Relaxed structures: HfTi2Te6

In a sheet of HfTi2Te6, one Ti atom in 8 was replaced by Al, V or Bi. All runs used one cell of 36 atoms, in which the atoms and the in-plane lattice relaxed.

A sheet of HfTi2Te6, relaxed in r2SCAN:
36
Lattice="13.426 0 0 -6.713 11.6272 0 0 0 16.4697" pbc="T T F"
Te 2.298 0 6.525
Te 9.011 0 6.525
Te -1.149 1.99 6.525
Te 5.564 1.99 6.525
Te 2.208 3.824 6.525
Te 8.921 3.824 6.525
Te -1.059 5.814 6.525
Te 5.654 5.814 6.525
Te -4.505 7.804 6.525
Te 2.208 7.804 6.525
Te -1.149 9.637 6.525
Te 5.564 9.637 6.525
Hf 0 0 8.235
Hf 6.713 0 8.235
Ti 3.356 1.938 8.235
Ti 10.069 1.938 8.235
Ti 0 3.876 8.235
Ti 6.713 3.876 8.235
Hf -3.356 5.814 8.235
Hf 3.356 5.814 8.235
Ti 0 7.751 8.235
Ti 6.713 7.751 8.235
Ti -3.356 9.689 8.235
Ti 3.356 9.689 8.235
Te 4.415 0 9.945
Te 11.128 0 9.945
Te 1.149 1.99 9.945
Te 7.862 1.99 9.945
Te -2.208 3.824 9.945
Te 4.505 3.824 9.945
Te 1.059 5.814 9.945
Te 7.772 5.814 9.945
Te -2.208 7.804 9.945
Te 4.505 7.804 9.945
Te -5.564 9.637 9.945
Te 1.149 9.637 9.945

A sheet of HfTi2Te6, relaxed in PBEsol:
36
Lattice="12.9629 0 0 -6.4814 11.2262 0 0 0 16.4697" pbc="T T F"
Te 2.222 0 6.477
Te 8.703 0 6.477
Te -1.111 1.924 6.477
Te 5.37 1.924 6.477
Te 2.13 3.689 6.477
Te 8.611 3.689 6.477
Te -1.019 5.613 6.477
Te 5.463 5.613 6.477
Te -4.352 7.537 6.477
Te 2.13 7.537 6.477
Te -1.111 9.302 6.477
Te 5.37 9.302 6.477
Hf 0 0 8.235
Hf 6.481 0 8.235
Ti 3.241 1.871 8.235
Ti 9.722 1.871 8.235
Ti 0 3.742 8.235
Ti 6.481 3.742 8.235
Hf -3.241 5.613 8.235
Hf 3.241 5.613 8.235
Ti 0 7.484 8.235
Ti 6.481 7.484 8.235
Ti -3.241 9.355 8.235
Ti 3.241 9.355 8.235
Te 4.259 0 9.993
Te 10.741 0 9.993
Te 1.111 1.924 9.993
Te 7.592 1.924 9.993
Te -2.13 3.689 9.993
Te 4.352 3.689 9.993
Te 1.019 5.613 9.993
Te 7.5 5.613 9.993
Te -2.13 7.537 9.993
Te 4.352 7.537 9.993
Te -5.37 9.302 9.993
Te 1.111 9.302 9.993

A sheet of HfTi2Te6, relaxed in HSE06:
36
Lattice="13.3598 0 0 -6.6799 11.5699 0 0 0 16.4697" pbc="T T F"
Te 2.298 0 6.529
Te 8.978 0 6.529
Te -1.149 1.99 6.529
Te 5.531 1.99 6.529
Te 2.191 3.795 6.529
Te 8.871 3.795 6.529
Te -1.042 5.785 6.529
Te 5.638 5.785 6.529
Te -4.489 7.775 6.529
Te 2.191 7.775 6.529
Te -1.149 9.58 6.529
Te 5.531 9.58 6.529
Hf 0 0 8.235
Hf 6.68 0 8.235
Ti 3.34 1.928 8.235
Ti 10.02 1.928 8.235
Ti 0 3.857 8.235
Ti 6.68 3.857 8.235
Hf -3.34 5.785 8.235
Hf 3.34 5.785 8.235
Ti 0 7.713 8.235
Ti 6.68 7.713 8.235
Ti -3.34 9.642 8.235
Ti 3.34 9.642 8.235
Te 4.382 0 9.941
Te 11.062 0 9.941
Te 1.149 1.99 9.941
Te 7.829 1.99 9.941
Te -2.191 3.795 9.941
Te 4.489 3.795 9.941
Te 1.042 5.785 9.941
Te 7.722 5.785 9.941
Te -2.191 7.775 9.941
Te 4.489 7.775 9.941
Te -5.531 9.58 9.941
Te 1.149 9.58 9.941

A sheet of HfTi2Te6, relaxed in HSEsol:
36
Lattice="13.1895 0 0 -6.5947 11.4224 0 0 0 16.4697" pbc="T T F"
Te 2.269 0 6.531
Te 8.864 0 6.531
Te -1.135 1.965 6.531
Te 5.46 1.965 6.531
Te 2.163 3.746 6.531
Te 8.757 3.746 6.531
Te -1.028 5.711 6.531
Te 5.567 5.711 6.531
Te -4.432 7.677 6.531
Te 2.163 7.677 6.531
Te -1.135 9.457 6.531
Te 5.46 9.457 6.531
Hf 0 0 8.235
Hf 6.595 0 8.235
Ti 3.297 1.904 8.235
Ti 9.892 1.904 8.235
Ti 0 3.807 8.235
Ti 6.595 3.807 8.235
Hf -3.297 5.711 8.235
Hf 3.297 5.711 8.235
Ti 0 7.615 8.235
Ti 6.595 7.615 8.235
Ti -3.297 9.519 8.235
Ti 3.297 9.519 8.235
Te 4.325 0 9.938
Te 10.92 0 9.938
Te 1.135 1.965 9.938
Te 7.729 1.965 9.938
Te -2.163 3.746 9.938
Te 4.432 3.746 9.938
Te 1.028 5.711 9.938
Te 7.623 5.711 9.938
Te -2.163 7.677 9.938
Te 4.432 7.677 9.938
Te -5.46 9.457 9.938
Te 1.135 9.457 9.938

Al substituting for Ti in a sheet of HfTi2Te6, 1 in 8, relaxed in r2SCAN:
36
Lattice="13.4524 0 0 -6.7262 11.6501 0 0 0 16.4697" pbc="T T F"
Te 9.042 -0.001 6.528
Te 5.603 2.006 6.538
Te 12.296 1.992 6.526
Te 2.187 3.849 6.538
Te 8.95 3.834 6.521
Te -1.069 5.835 6.521
Te 5.667 5.83 6.526
Te 2.206 7.831 6.528
Te 8.934 7.807 6.521
Te 5.567 9.645 6.528
Te -1.147 9.653 6.526
Te -4.427 11.62 6.538
Hf 0.012 0.007 8.235
Hf 6.714 0.007 8.235
Al 3.363 1.942 8.235
Ti 10.089 1.931 8.235
Ti -0.022 3.896 8.235
Ti 6.748 3.896 8.235
Hf -3.363 5.825 8.235
Hf 3.363 5.811 8.235
Ti 0.009 7.772 8.235
Ti 6.717 7.772 8.235
Ti -3.363 9.683 8.235
Ti 3.363 9.708 8.235
Te 11.137 -0.001 9.941
Te 1.124 2.006 9.931
Te 7.882 1.992 9.943
Te 4.539 3.849 9.931
Te 11.228 3.834 9.949
Te 1.06 5.83 9.943
Te 7.795 5.835 9.949
Te -2.208 7.807 9.949
Te 4.52 7.831 9.941
Te 1.159 9.645 9.941
Te 7.874 9.653 9.943
Te -2.299 11.62 9.931

Al substituting for Ti in a sheet of HfTi2Te6, 1 in 8, relaxed in PBEsol:
36
Lattice="13.0464 0 0 -6.5232 11.2985 0 0 0 16.4697" pbc="T T F"
Te 8.775 0.001 6.49
Te 11.924 1.936 6.489
Te 5.448 1.953 6.499
Te 2.108 3.742 6.499
Te 8.686 3.715 6.481
Te -1.037 5.665 6.481
Te 5.5 5.653 6.489
Te 2.135 7.599 6.49
Te 8.659 7.568 6.481
Te 5.398 9.348 6.49
Te -1.115 9.358 6.489
Te -4.295 11.253 6.499
Hf 0.01 0.006 8.235
Hf 6.513 0.006 8.235
Al 3.262 1.883 8.235
Ti 9.785 1.869 8.235
Ti -0.038 3.788 8.235
Ti 6.561 3.788 8.235
Hf -3.262 5.649 8.235
Hf 3.262 5.637 8.235
Ti 0.013 7.54 8.235
Ti 6.511 7.54 8.235
Ti -3.262 9.372 8.235
Ti 3.262 9.415 8.235
Te 10.795 0.001 9.979
Te 7.646 1.936 9.98
Te 1.075 1.953 9.971
Te 4.415 3.742 9.971
Te 10.884 3.715 9.989
Te 1.024 5.653 9.98
Te 7.56 5.665 9.989
Te -2.136 7.568 9.989
Te 4.388 7.599 9.979
Te 1.125 9.348 9.979
Te 7.639 9.358 9.98
Te -2.229 11.253 9.971

Al substituting for Ti in a sheet of HfTi2Te6, 1 in 8, relaxed in HSE06:
36
Lattice="13.3935 0 0 -6.6968 11.5991 0 0 0 16.4697" pbc="T T F"
Te 9.013 -0.001 6.534
Te 5.574 2.008 6.54
Te 12.237 1.994 6.531
Te 2.17 3.824 6.54
Te 8.906 3.807 6.526
Te -1.053 5.809 6.526
Te 5.653 5.804 6.531
Te 2.191 7.806 6.534
Te 8.889 7.783 6.526
Te -1.149 9.601 6.531
Te 5.538 9.593 6.534
Te -4.396 11.567 6.54
Hf 0.019 0.011 8.235
Hf 6.678 0.011 8.235
Al 3.348 1.933 8.235
Ti 10.045 1.921 8.235
Ti -0.023 3.88 8.235
Ti 6.72 3.88 8.235
Hf -3.348 5.8 8.235
Hf 3.348 5.778 8.235
Ti 0.011 7.739 8.235
Ti 6.686 7.739 8.235
Ti -3.348 9.64 8.235
Ti 3.348 9.666 8.235
Te 11.077 -0.001 9.935
Te 1.122 2.008 9.93
Te 7.853 1.994 9.939
Te 4.526 3.824 9.93
Te 11.185 3.807 9.944
Te 1.043 5.804 9.939
Te 7.75 5.809 9.944
Te -2.193 7.783 9.944
Te 4.506 7.806 9.935
Te 1.159 9.593 9.935
Te 7.845 9.601 9.939
Te -2.3 11.567 9.93

V substituting for Ti in a sheet of HfTi2Te6, 1 in 8, spin-polarized, relaxed in r2SCAN:
36
Lattice="13.3506 0 0 -6.6753 11.5619 0 0 0 16.4697" pbc="T T F"
Te -1.136 1.98 6.511
Te 5.535 1.983 6.483
Te 2.19 3.802 6.483
Te 8.871 3.796 6.525
Te -1.047 5.785 6.525
Te 5.621 5.774 6.511
Te 2.2 7.756 6.526
Te 8.865 7.762 6.525
Te -1.147 9.588 6.511
Te 5.534 9.589 6.526
Te -4.388 11.558 6.483
Te 2.279 11.56 6.526
Hf 0.045 0.026 8.235
Hf 6.631 0.026 8.235
V 3.338 1.927 8.235
Ti 10.013 1.94 8.235
Ti 0.079 3.808 8.235
Ti 6.596 3.808 8.235
Hf 3.338 5.729 8.235
Hf -3.338 5.781 8.235
Ti -0.011 7.701 8.235
Ti 6.687 7.701 8.235
Ti 3.338 9.635 8.235
Ti -3.338 9.727 8.235
Te 11.155 3.796 9.945
Te 7.723 5.785 9.945
Te -2.189 7.762 9.945
Te 4.475 7.756 9.943
Te 1.142 9.589 9.943
Te 4.396 11.56 9.943
Te 1.14 1.983 9.986
Te 7.811 1.98 9.958
Te 4.485 3.802 9.986
Te 1.055 5.774 9.958
Te -5.528 9.588 9.958
Te -2.287 11.558 9.986

V substituting for Ti in a sheet of HfTi2Te6, 1 in 8, spin-polarized, relaxed in PBEsol:
36
Lattice="12.9256 0 0 -6.4628 11.1939 0 0 0 16.4697" pbc="T T F"
Te 2.236 0.025 6.464
Te -1.1 1.921 6.473
Te 5.323 1.924 6.464
Te 2.135 3.648 6.464
Te 8.583 3.67 6.484
Te -1.008 5.598 6.484
Te 5.446 5.589 6.473
Te 2.132 7.508 6.483
Te 8.581 7.522 6.484
Te -1.114 9.28 6.473
Te 5.358 9.286 6.483
Te 2.204 11.191 6.483
Hf 0.027 0.015 8.235
Hf 6.436 0.015 8.235
V 3.231 1.866 8.235
Ti 9.694 1.881 8.235
Ti 0.065 3.694 8.235
Ti 6.398 3.694 8.235
Hf -3.231 5.597 8.235
Hf 3.231 5.566 8.235
Ti -0.014 7.455 8.235
Ti 6.476 7.455 8.235
Ti 3.231 9.328 8.235
Ti -3.231 9.404 8.235
Te 4.227 0.025 10.006
Te 1.14 1.924 10.006
Te 7.563 1.921 9.997
Te 4.328 3.648 10.006
Te -2.12 3.67 9.986
Te 1.017 5.589 9.997
Te 7.47 5.598 9.986
Te -2.119 7.522 9.986
Te 4.331 7.508 9.986
Te -5.349 9.28 9.997
Te 1.105 9.286 9.986
Te 4.258 11.191 9.986

V substituting for Ti in a sheet of HfTi2Te6, 1 in 8, spin-polarized, relaxed in HSE06:
36
Lattice="13.2853 0 0 -6.6426 11.5054 0 0 0 16.4697" pbc="T T F"
Te -1.136 1.98 6.514
Te 5.537 1.988 6.469
Te 2.153 3.801 6.469
Te 8.827 3.769 6.528
Te 5.604 5.746 6.514
Te -1.035 5.76 6.528
Te 2.181 7.731 6.534
Te 8.815 7.729 6.528
Te -1.147 9.532 6.514
Te 5.5 9.529 6.534
Te -4.368 11.469 6.469
Te 2.283 11.504 6.534
Hf 0.068 0.039 8.235
Hf 6.575 0.039 8.235
V 3.321 1.918 8.235
Ti 9.964 1.922 8.235
Ti 0.074 3.792 8.235
Ti 6.569 3.792 8.235
Hf 3.321 5.674 8.235
Hf -3.321 5.753 8.235
Ti -0.004 7.668 8.235
Ti 6.647 7.668 8.235
Ti 3.321 9.588 8.235
Ti -3.321 9.673 8.235
Te 11.101 3.769 9.941
Te 7.678 5.76 9.941
Te -2.172 7.729 9.941
Te 4.462 7.731 9.936
Te 1.143 9.529 9.936
Te 4.359 11.504 9.936
Te 1.106 1.988 10
Te 7.778 1.98 9.956
Te 4.49 3.801 10
Te 1.039 5.746 9.956
Te -5.496 9.532 9.956
Te -2.275 11.469 10

V substituting for Ti in a sheet of HfTi2Te6, 1 in 8, spin-polarized, relaxed in HSEsol:
36
Lattice="13.1073 0 0 -6.5536 11.3512 0 0 0 16.4697" pbc="T T F"
Te -1.12 1.954 6.515
Te 5.449 1.962 6.472
Te 2.13 3.738 6.472
Te 8.707 3.717 6.531
Te -1.019 5.682 6.531
Te 5.529 5.669 6.515
Te 2.154 7.625 6.535
Te 8.696 7.627 6.531
Te -1.132 9.404 6.515
Te 5.427 9.405 6.535
Te -4.302 11.327 6.472
Te 2.249 11.349 6.535
Hf 0.065 0.038 8.235
Hf 6.488 0.038 8.235
V 3.277 1.892 8.235
Ti 9.83 1.899 8.235
Ti 0.079 3.738 8.235
Ti 6.474 3.738 8.235
Hf 3.277 5.6 8.235
Hf -3.277 5.676 8.235
Ti -0.006 7.564 8.235
Ti 6.56 7.564 8.235
Ti 3.277 9.459 8.235
Ti -3.277 9.551 8.235
Te 10.953 3.717 9.939
Te 7.573 5.682 9.939
Te -2.142 7.627 9.939
Te 4.399 7.625 9.934
Te 1.127 9.405 9.934
Te 4.304 11.349 9.934
Te 1.105 1.962 9.998
Te 7.674 1.954 9.954
Te 4.424 3.738 9.998
Te 1.025 5.669 9.954
Te -5.422 9.404 9.954
Te -2.251 11.327 9.998

Bi substituting for Ti in a sheet of HfTi2Te6, 1 in 8, relaxed in r2SCAN:
36
Lattice="13.5966 0 0 -6.7983 11.775 0 0 0 16.4697" pbc="T T F"
Te -1.164 2.015 6.542
Te 5.901 2.026 6.457
Te 9.088 3.879 6.532
Te 2.093 4.097 6.457
Te -1.105 5.931 6.532
Te 5.726 5.888 6.542
Te 2.214 7.945 6.543
Te 9.013 7.853 6.532
Te 5.609 9.72 6.543
Te -1.163 9.759 6.542
Te -4.595 11.539 6.457
Te 2.374 11.773 6.543
Bi 3.399 1.963 8.235
Ti 10.197 1.981 8.235
Ti -0.029 3.942 8.235
Ti 6.827 3.942 8.235
Hf -3.399 5.887 8.235
Hf 3.399 5.929 8.235
Ti -0.016 7.841 8.235
Ti 6.815 7.841 8.235
Ti -3.399 9.779 8.235
Ti 3.399 9.812 8.235
Hf 0.036 11.754 8.235
Hf 6.762 11.754 8.235
Te 7.962 2.015 9.928
Te 11.307 3.879 9.937
Te 1.072 5.888 9.928
Te 7.903 5.931 9.937
Te -2.214 7.853 9.937
Te 4.584 7.945 9.927
Te 1.189 9.72 9.927
Te -5.635 9.759 9.928
Te 4.424 11.773 9.927
Te 0.898 2.026 10.013
Te 4.705 4.097 10.013
Te -2.203 11.539 10.013

Bi substituting for Ti in a sheet of HfTi2Te6, 1 in 8, relaxed in PBEsol:
36
Lattice="13.2038 0 0 -6.6019 11.4349 0 0 0 16.4697" pbc="T T F"
Te 5.759 1.973 6.418
Te 2.013 4.001 6.418
Te -4.471 11.178 6.418
Te -1.131 1.961 6.511
Te 8.834 3.761 6.495
Te 5.565 5.717 6.511
Te -1.073 5.77 6.495
Te 8.743 7.621 6.495
Te 2.145 7.723 6.507
Te 5.443 9.431 6.507
Te -1.133 9.475 6.511
Te 2.315 11.433 6.507
Bi 3.301 1.906 8.235
Ti 9.903 1.926 8.235
Ti -0.029 3.828 8.235
Ti 6.631 3.828 8.235
Hf -3.301 5.717 8.235
Hf 3.301 5.762 8.235
Ti -0.017 7.613 8.235
Ti 6.619 7.613 8.235
Ti -3.301 9.496 8.235
Ti 3.301 9.529 8.235
Hf 0.038 11.413 8.235
Hf 6.564 11.413 8.235
Te 7.733 1.961 9.959
Te 10.972 3.761 9.975
Te 1.037 5.717 9.959
Te 7.674 5.77 9.975
Te -2.141 7.621 9.975
Te 4.457 7.723 9.962
Te 1.159 9.431 9.962
Te -5.469 9.475 9.959
Te 4.287 11.433 9.962
Te 0.843 1.973 10.051
Te 4.589 4.001 10.051
Te -2.13 11.178 10.051

Bi substituting for Ti in a sheet of HfTi2Te6, 1 in 8, relaxed in HSE06:
36
Lattice="13.5376 0 0 -6.7688 11.7239 0 0 0 16.4697" pbc="T T F"
Te -1.165 2.017 6.545
Te 5.878 2.027 6.46
Te 9.045 3.853 6.537
Te 2.074 4.077 6.46
Te -1.09 5.907 6.537
Te 5.714 5.862 6.545
Te 8.967 7.826 6.537
Te 2.198 7.921 6.548
Te -1.165 9.706 6.545
Te 5.579 9.667 6.548
Te -4.568 11.482 6.46
Te 2.377 11.722 6.548
Bi 3.384 1.954 8.235
Ti 10.153 1.968 8.235
Ti -0.029 3.925 8.235
Ti 6.798 3.925 8.235
Hf -3.384 5.862 8.235
Hf 3.384 5.897 8.235
Ti -0.012 7.809 8.235
Ti 6.781 7.809 8.235
Ti -3.384 9.736 8.235
Ti 3.384 9.77 8.235
Hf 0.031 11.706 8.235
Hf 6.738 11.706 8.235
Te 7.934 2.017 9.925
Te 11.261 3.853 9.932
Te 1.055 5.862 9.925
Te 7.859 5.907 9.932
Te -2.198 7.826 9.932
Te 4.571 7.921 9.921
Te -5.604 9.706 9.925
Te 1.19 9.667 9.921
Te 4.392 11.722 9.921
Te 0.89 2.027 10.01
Te 4.694 4.077 10.01
Te -2.2 11.482 10.01
